Relaxed structures: La3AuS6

Films of La3AuS6 with (110) faces were cut to different thicknesses. Each has the bulk's composition, and bare surfaces. Indices refer to the conventional cell of the ordered crystal (P-1). The in-plane lattice was held at the bulk's, and all atoms relaxed.

La3AuS6 (P-1), relaxed in HSE06:
{"group": "P-1", "cell": {"a": 4.564, "b": 6.849, "c": 8.544, "alpha": 91.54, "beta": 102.71, "gamma": 94.49}, "sites": [["Au", "1b", 0, 0, 0.5], ["La", "1a", 0, 0, 0], ["La", "2i", 0.3719, 0.461, 0.7249], ["S", "2i", 0.1424, 0.2951, 0.3842], ["S", "2i", 0.1583, 0.8116, 0.3044], ["S", "2i", 0.4655, 0.7421, 0.9828]]}

La3AuS6 (P-1), relaxed in PBEsol:
{"group": "P-1", "cell": {"a": 4.594, "b": 6.764, "c": 8.256, "alpha": 92.77, "beta": 103.44, "gamma": 94.8}, "sites": [["Au", "1b", 0, 0, 0.5], ["La", "1a", 0, 0, 0], ["La", "2i", 0.3643, 0.4643, 0.7216], ["S", "2i", 0.1393, 0.2863, 0.3693], ["S", "2i", 0.1713, 0.801, 0.3074], ["S", "2i", 0.4709, 0.7457, 0.9902]]}

La3AuS6 (P-1), relaxed in r2SCAN:
{"group": "P-1", "cell": {"a": 4.575, "b": 6.871, "c": 8.54, "alpha": 91.83, "beta": 102.86, "gamma": 94.8}, "sites": [["Au", "1b", 0, 0, 0.5], ["La", "1a", 0, 0, 0], ["La", "2i", 0.3699, 0.4608, 0.7243], ["S", "2i", 0.1424, 0.2938, 0.3815], ["S", "2i", 0.1642, 0.8117, 0.3052], ["S", "2i", 0.4648, 0.7421, 0.9836]]}

The (110) surface of La3AuS6 (P-1), 3.6 Å film, relaxed in HSE06:
10
Lattice="8.5434 -0.0259 0 -0.7921 8.4851 0 0 0 16.0238" pbc="T T F"
S 2.731 4.887 6.796
S 0.151 8.456 7.085
La 2.79 2.149 7.717
S 3.906 8.088 7.816
La 0.321 5.763 8.012
Au 4.593 5.75 8.012
S 5.279 3.413 8.208
La 7.187 0.866 8.307
S 0.491 3.071 8.939
S 6.454 6.614 9.228

The (110) surface of La3AuS6 (P-1), 3.6 Å film, relaxed in PBEsol:
10
Lattice="8.2557 -0.0003 0 -0.7402 8.457 0 0 0 16.0238" pbc="T T F"
S 2.666 4.819 6.752
S 0.133 8.436 7.062
La 2.734 2.083 7.697
S 3.686 8.054 7.894
La 0.327 5.747 8.012
Au 4.455 5.747 8.012
S 5.225 3.44 8.13
La 6.916 0.953 8.327
S 0.522 3.057 8.962
S 6.244 6.674 9.271

The (110) surface of La3AuS6 (P-1), 3.6 Å film, relaxed in r2SCAN:
10
Lattice="8.5398 -0.0164 0 -0.7821 8.5312 0 0 0 16.0238" pbc="T T F"
S 2.737 4.908 6.79
S 0.151 8.506 7.083
La 2.802 2.145 7.713
S 3.889 8.135 7.828
La 0.327 5.796 8.012
Au 4.597 5.787 8.012
S 5.306 3.44 8.196
La 7.174 0.899 8.311
S 0.503 3.085 8.941
S 6.457 6.667 9.233

The (110) surface of La3AuS6 (P-1), 7.1 Å film, relaxed in HSE06:
20
Lattice="8.5434 -0.0259 0 -0.7921 8.4851 0 0 0 19.5762" pbc="T T F"
S 3.064 4.388 6.702
S -0.196 8.468 7.215
La 2.765 1.695 7.7
S 6.453 4.129 7.667
La 0.55 5.688 7.83
Au 4.644 5.633 7.98
S 2.977 7.358 8.024
La 7.092 1.369 8.679
S 0.799 2.966 9.02
S 5.873 7.021 9.529
S 4.425 1.758 10.047
S 0.956 5.839 10.556
La 3.206 7.41 10.897
S 7.322 1.421 11.552
Au 5.654 3.146 11.596
La 1.205 3.117 11.747
S 3.845 4.65 11.91
La 7.533 7.084 11.876
S 1.951 0.337 12.361
S 7.235 4.391 12.874

The (110) surface of La3AuS6 (P-1), 7.1 Å film, relaxed in PBEsol:
20
Lattice="8.2557 -0.0003 0 -0.7402 8.457 0 0 0 19.5762" pbc="T T F"
S 2.777 4.526 6.707
S 0.561 0.095 7.181
S 6.083 4.022 7.625
La 2.686 1.841 7.676
La 0.338 5.788 7.928
Au 4.416 5.653 7.979
S 2.856 7.464 8.063
La 6.795 1.362 8.685
S 0.691 3.02 9.002
S 5.847 6.936 9.425
S 4.13 1.847 10.151
S 1.031 5.763 10.575
La 3.182 7.421 10.892
S 7.122 1.319 11.513
La 1.384 2.996 11.649
Au 5.562 3.13 11.597
La 7.292 6.942 11.9
S 3.894 4.762 11.951
S 1.901 0.231 12.395
S 7.201 4.257 12.869

The (110) surface of La3AuS6 (P-1), 7.1 Å film, relaxed in r2SCAN:
20
Lattice="8.5398 -0.0164 0 -0.7821 8.5312 0 0 0 19.5762" pbc="T T F"
S 3.039 4.428 6.717
S -0.207 8.521 7.195
La 2.752 1.715 7.677
S 6.434 4.147 7.683
La 0.52 5.741 7.848
Au 4.635 5.67 7.993
S 2.985 7.434 8.02
La 7.065 1.37 8.676
S 0.775 2.98 9.008
S 5.912 7.046 9.527
S 4.392 1.793 10.049
S 0.989 5.876 10.568
La 3.238 7.469 10.9
S 7.319 1.406 11.556
Au 5.669 3.169 11.583
La 1.244 3.115 11.728
S 3.87 4.692 11.893
La 7.552 7.125 11.899
S 1.971 0.335 12.381
S 7.265 4.411 12.859

The (110) surface of La3AuS6 (P-1), 10.7 Å film, relaxed in HSE06:
30
Lattice="8.5434 -0.0259 0 -0.7921 8.4851 0 0 0 23.1286" pbc="T T F"
S 3.073 4.421 6.712
S -0.16 8.449 7.119
La 2.804 1.68 7.557
S 6.446 4.11 7.71
Au 4.654 5.639 8.001
La 0.525 5.71 7.976
S 2.982 7.365 8.076
La 7.146 1.309 8.593
S 0.832 2.943 8.838
S 5.936 6.996 9.533
S 4.462 1.704 10.012
S 0.9 5.806 10.749
La 3.292 7.4 10.97
S 7.482 1.492 11.438
La 1.434 3.042 11.564
Au 5.706 3.029 11.564
S 3.929 4.565 11.69
La 7.327 7.142 12.158
S 1.968 0.277 12.38
S 6.949 4.354 13.117
S 4.683 7.546 13.596
S 2.036 3.14 14.29
La 4.265 4.748 14.535
Au 6.758 0.419 15.127
S 7.637 7.177 15.052
La 2.343 0.373 15.152
S 4.965 1.947 15.419
La 0.064 4.403 15.572
S 2.236 6.119 16.01
S 8.338 1.637 16.416

The (110) surface of La3AuS6 (P-1), 10.7 Å film, relaxed in PBEsol:
30
Lattice="8.2557 -0.0003 0 -0.7402 8.457 0 0 0 23.1286" pbc="T T F"
S 2.746 4.591 6.708
S 0.571 0.104 7.133
La 2.685 1.885 7.581
S 6.033 4.038 7.684
Au 4.375 5.691 8.012
La 0.286 5.817 8.058
S 2.796 7.48 8.106
La 6.815 1.347 8.613
S 0.685 3.053 8.879
S 5.825 6.95 9.472
S 4.165 1.763 10.077
S 0.893 5.803 10.759
La 3.204 7.412 10.944
S 7.218 1.419 11.436
La 1.395 3.037 11.564
Au 5.523 3.036 11.564
S 3.827 4.654 11.693
La 7.101 7.118 12.185
S 1.897 0.27 12.369
S 6.88 4.31 13.051
S 4.48 7.58 13.656
S 2.104 3.021 14.25
La 4.23 4.726 14.516
S 7.509 7.05 15.023
La 2.503 0.257 15.07
Au 6.67 0.382 15.116
S 5.012 2.035 15.444
La 0.105 4.188 15.547
S 2.218 5.97 15.995
S 0.043 1.482 16.421

The (110) surface of La3AuS6 (P-1), 10.7 Å film, relaxed in r2SCAN:
30
Lattice="8.5398 -0.0164 0 -0.7821 8.5312 0 0 0 23.1286" pbc="T T F"
S 3.041 4.462 6.719
S -0.174 8.508 7.113
La 2.789 1.711 7.546
S 6.414 4.127 7.719
Au 4.632 5.677 8.009
La 0.472 5.762 7.99
S 2.969 7.43 8.065
La 7.117 1.321 8.6
S 0.804 2.969 8.836
S 5.961 7.026 9.527
S 4.428 1.726 10.018
S 0.903 5.839 10.756
La 3.298 7.446 10.961
S 7.478 1.492 11.456
La 1.437 3.06 11.564
Au 5.707 3.052 11.564
S 3.935 4.612 11.673
La 7.333 7.189 12.167
S 1.97 0.281 12.373
S 6.985 4.378 13.11
S 4.67 7.609 13.601
S 2.069 3.151 14.292
La 4.296 4.783 14.529
La 2.402 0.358 15.139
Au 6.782 0.427 15.119
S 7.662 7.205 15.063
S 4.999 1.977 15.41
La 0.085 4.409 15.582
S 2.265 6.143 16.016
S 8.372 1.642 16.409

The (110) surface of La3AuS6 (P-1), 14.2 Å film, relaxed in HSE06:
40
Lattice="8.5434 -0.0259 0 -0.7921 8.4851 0 0 0 26.681" pbc="T T F"
S 3.12 4.371 6.683
S -0.04 8.425 7.131
La 2.883 1.685 7.632
S 6.534 4.043 7.623
La 0.568 5.64 7.979
Au 4.733 5.569 7.955
S 3.049 7.272 8.03
La 7.292 1.298 8.574
S 0.951 2.924 9.005
S 6.047 6.913 9.483
S 4.652 1.61 9.925
S 0.959 5.819 10.753
La 3.395 7.331 10.859
S 7.457 1.423 11.465
Au 5.704 2.984 11.548
S 3.867 4.452 11.71
La 1.182 3.143 11.841
S 2.075 0.363 12.11
La 7.443 7.159 12.1
S 6.993 4.336 13.068
S 4.739 7.484 13.613
S 1.906 2.998 14.571
La 4.289 4.661 14.581
La 2.799 0.218 14.84
S -0.679 7.394 14.971
Au 6.82 0.352 15.133
S 5.068 1.913 15.216
La -0.207 4.515 15.822
S 2.23 6.027 15.928
S 7.872 1.726 16.756
S 5.686 4.907 17.198
S 3.029 0.438 17.676
La 5.232 2.037 18.107
S 0.14 4.575 18.651
La 2.621 6.206 18.702
Au 6.999 6.251 18.726
La 1.097 1.676 19.049
S 5.198 7.777 19.058
S 3.229 3.422 19.55
S 0.069 7.476 19.998

The (110) surface of La3AuS6 (P-1), 14.2 Å film, relaxed in PBEsol:
40
Lattice="8.2557 -0.0003 0 -0.7402 8.457 0 0 0 26.681" pbc="T T F"
S 2.789 4.558 6.687
S 0.673 0.085 7.148
La 2.756 1.893 7.632
S 6.11 4.001 7.628
Au 4.437 5.647 7.981
La 0.319 5.761 8.055
S 2.829 7.405 8.062
La 6.936 1.353 8.609
S 0.792 3.038 9.009
S 5.89 6.905 9.445
S 4.336 1.681 9.991
S 0.918 5.822 10.767
La 3.265 7.377 10.86
S 7.17 1.39 11.479
Au 5.49 3.023 11.563
S 3.725 4.562 11.688
La 1.15 3.13 11.803
La 7.177 7.148 12.146
S 1.959 0.364 12.177
S 6.828 4.333 13.069
S 4.545 7.487 13.612
S 1.898 2.999 14.504
La 4.196 4.672 14.535
La 2.707 0.233 14.878
S -0.608 7.258 14.993
Au 6.622 0.34 15.118
S 4.943 1.973 15.202
La -0.148 4.444 15.821
S 2.198 5.998 15.914
S 7.777 1.682 16.69
S 5.482 4.914 17.236
S 3.065 0.325 17.672
La 5.176 2.01 18.072
S 0.288 4.415 18.619
La 2.798 6.059 18.626
Au 6.935 6.173 18.7
La 1.101 1.47 19.049
S 5.262 7.818 19.053
S 3.183 3.278 19.533
S 0.328 7.262 19.994

The (110) surface of La3AuS6 (P-1), 14.2 Å film, relaxed in r2SCAN:
40
Lattice="8.5398 -0.0164 0 -0.7821 8.5312 0 0 0 26.681" pbc="T T F"
S 3.092 4.409 6.694
S -0.054 8.477 7.125
La 2.871 1.708 7.618
S 6.504 4.057 7.642
Au 4.714 5.605 7.97
La 0.519 5.691 7.997
S 3.041 7.338 8.026
La 7.263 1.301 8.584
S 0.923 2.944 8.994
S 6.071 6.938 9.487
S 4.62 1.628 9.929
S 0.964 5.853 10.765
La 3.402 7.38 10.862
S 7.446 1.422 11.489
Au 5.698 3.007 11.548
S 3.862 4.489 11.68
La 1.181 3.153 11.828
S 2.075 0.369 12.116
La 7.447 7.207 12.121
S 7.003 4.37 13.07
S 4.738 7.53 13.611
S 1.908 3.016 14.565
La 4.293 4.692 14.56
La 2.802 0.232 14.853
S -0.661 7.426 15.001
Au 6.824 0.361 15.133
S 5.076 1.946 15.192
La -0.201 4.536 15.818
S 2.237 6.063 15.916
S 7.903 1.74 16.752
S 5.67 4.962 17.194
S 3.06 0.44 17.687
La 5.26 2.067 18.097
S 0.16 4.577 18.655
La 2.682 6.225 18.684
Au 7.027 6.295 18.711
S 5.237 7.842 19.039
La 1.112 1.677 19.063
S 3.254 3.439 19.556
S 0.108 7.506 19.987
